Relaxed structures: ZrCo4Pd

One point defect at a time was put into ZrCo4Pd: Pd vacancy; Zr-on-Pd antisite; C interstitial. The perfect cell has 24 atoms. Its lattice was held, and the atoms relaxed.

ZrCo4Pd (F-43m), spin-polarized, relaxed in r2SCAN:
{"group": "F-43m", "cell": {"a": 6.802}, "sites": [["Co", "16e", 0.1252, 0.1252, 0.3748], ["Pd", "4d", 0.25, 0.25, 0.75], ["Zr", "4a", 0, 0, 0]]}

ZrCo4Pd (F-43m), spin-polarized, relaxed in PBEsol:
{"group": "F-43m", "cell": {"a": 6.725}, "sites": [["Co", "16e", 0.124, 0.124, 0.376], ["Pd", "4d", 0.25, 0.25, 0.75], ["Zr", "4a", 0, 0, 0]]}

ZrCo4Pd (F-43m), spin-polarized, relaxed in r2SCAN+rVV10:
{"group": "F-43m", "cell": {"a": 6.779}, "sites": [["Co", "16e", 0.1252, 0.1252, 0.3748], ["Pd", "4d", 0.25, 0.25, 0.75], ["Zr", "4a", 0, 0, 0]]}

A neutral Pd vacancy in ZrCo4Pd (F-43m), 24-atom cell, spin-polarized, relaxed in r2SCAN:
{"group": "P-43m", "cell": {"a": 6.802}, "sites": [["Co", "4e", 0.1239, 0.1239, 0.1239], ["Co", "12i", 0.1212, 0.3733, 0.3733], ["Pd", "3d", 0, 0, 0.5], ["Zr", "4e", 0.254, 0.254, 0.746]]}

A neutral Pd vacancy in ZrCo4Pd (F-43m), 24-atom cell, spin-polarized, relaxed in PBEsol:
{"group": "P-43m", "cell": {"a": 6.725}, "sites": [["Co", "4e", 0.1252, 0.1252, 0.1252], ["Co", "12i", 0.124, 0.3734, 0.3734], ["Pd", "3d", 0, 0, 0.5], ["Zr", "4e", 0.2543, 0.2543, 0.7457]]}

A neutral Pd vacancy in ZrCo4Pd (F-43m), 24-atom cell, spin-polarized, relaxed in r2SCAN+rVV10:
{"group": "P-43m", "cell": {"a": 6.779}, "sites": [["Co", "4e", 0.1241, 0.1241, 0.1241], ["Co", "12i", 0.1209, 0.3732, 0.3732], ["Pd", "3d", 0, 0, 0.5], ["Zr", "4e", 0.2546, 0.2546, 0.7454]]}

A neutral Zr-on-Pd antisite in ZrCo4Pd (F-43m), 24-atom cell, spin-polarized, relaxed in r2SCAN:
{"group": "P-43m", "cell": {"a": 6.802}, "sites": [["Co", "4e", 0.1245, 0.1245, 0.1245], ["Co", "12i", 0.1267, 0.3752, 0.3752], ["Pd", "3d", 0, 0, 0.5], ["Zr", "1b", 0.5, 0.5, 0.5], ["Zr", "4e", 0.2387, 0.2387, 0.7613]]}

A neutral Zr-on-Pd antisite in ZrCo4Pd (F-43m), 24-atom cell, spin-polarized, relaxed in PBEsol:
{"group": "P-43m", "cell": {"a": 6.725}, "sites": [["Co", "4e", 0.1261, 0.1261, 0.1261], ["Co", "12i", 0.1256, 0.375, 0.375], ["Pd", "3d", 0, 0, 0.5], ["Zr", "1b", 0.5, 0.5, 0.5], ["Zr", "4e", 0.2393, 0.2393, 0.7607]]}

A neutral Zr-on-Pd antisite in ZrCo4Pd (F-43m), 24-atom cell, spin-polarized, relaxed in r2SCAN+rVV10:
{"group": "P-43m", "cell": {"a": 6.779}, "sites": [["Co", "4e", 0.1246, 0.1246, 0.1246], ["Co", "12i", 0.1266, 0.3751, 0.3751], ["Pd", "3d", 0, 0, 0.5], ["Zr", "1b", 0.5, 0.5, 0.5], ["Zr", "4e", 0.2388, 0.2388, 0.7612]]}

A neutral C interstitial in ZrCo4Pd (F-43m), 24-atom cell, spin-polarized, relaxed in r2SCAN:
{"group": "R3m", "cell": {"a": 9.62, "c": 11.782}, "sites": [["C", "3a", 0, 0, 0.6236], ["Co", "3a", 0, 0, 0.3678], ["Co", "9b", 0.002, 0.501, 0.3838], ["Co", "9b", 0.0864, 0.1728, 0.5275], ["Co", "9b", 0.1719, 0.086, 0.2134], ["Co", "18c", 0.0832, 0.4154, 0.5528], ["Pd", "3a", 0, 0, 0.7888], ["Pd", "9b", 0.1678, 0.3355, 0.0858], ["Zr", "3a", 0, 0, 0.0221], ["Zr", "9b", 0.1759, 0.3519, 0.3331]]}

A neutral C interstitial in ZrCo4Pd (F-43m), 24-atom cell, spin-polarized, relaxed in PBEsol:
{"group": "R3m", "cell": {"a": 9.51, "c": 11.647}, "sites": [["C", "3a", 0, 0, 0.6209], ["Co", "3a", 0, 0, 0.3729], ["Co", "9b", 0.0882, 0.1764, 0.5329], ["Co", "9b", 0.1672, 0.3344, 0.7161], ["Co", "9b", 0.1712, 0.0856, 0.2149], ["Co", "18c", 0.0012, 0.2508, 0.8835], ["Pd", "3a", 0, 0, 0.7861], ["Pd", "9b", 0.1675, 0.3349, 0.0861], ["Zr", "3a", 0, 0, 0.0186], ["Zr", "9b", 0.1732, 0.3464, 0.3335]]}

A neutral C interstitial in ZrCo4Pd (F-43m), 24-atom cell, spin-polarized, relaxed in r2SCAN+rVV10:
{"group": "R3m", "cell": {"a": 9.587, "c": 11.741}, "sites": [["C", "3a", 0, 0, 0.6238], ["Co", "3a", 0, 0, 0.3679], ["Co", "9b", 0.0022, 0.5011, 0.3837], ["Co", "9b", 0.0865, 0.1731, 0.5272], ["Co", "9b", 0.172, 0.086, 0.2134], ["Co", "18c", 0.083, 0.4154, 0.5528], ["Pd", "3a", 0, 0, 0.7892], ["Pd", "9b", 0.1677, 0.3354, 0.0858], ["Zr", "3a", 0, 0, 0.022], ["Zr", "9b", 0.1759, 0.3519, 0.3332]]}
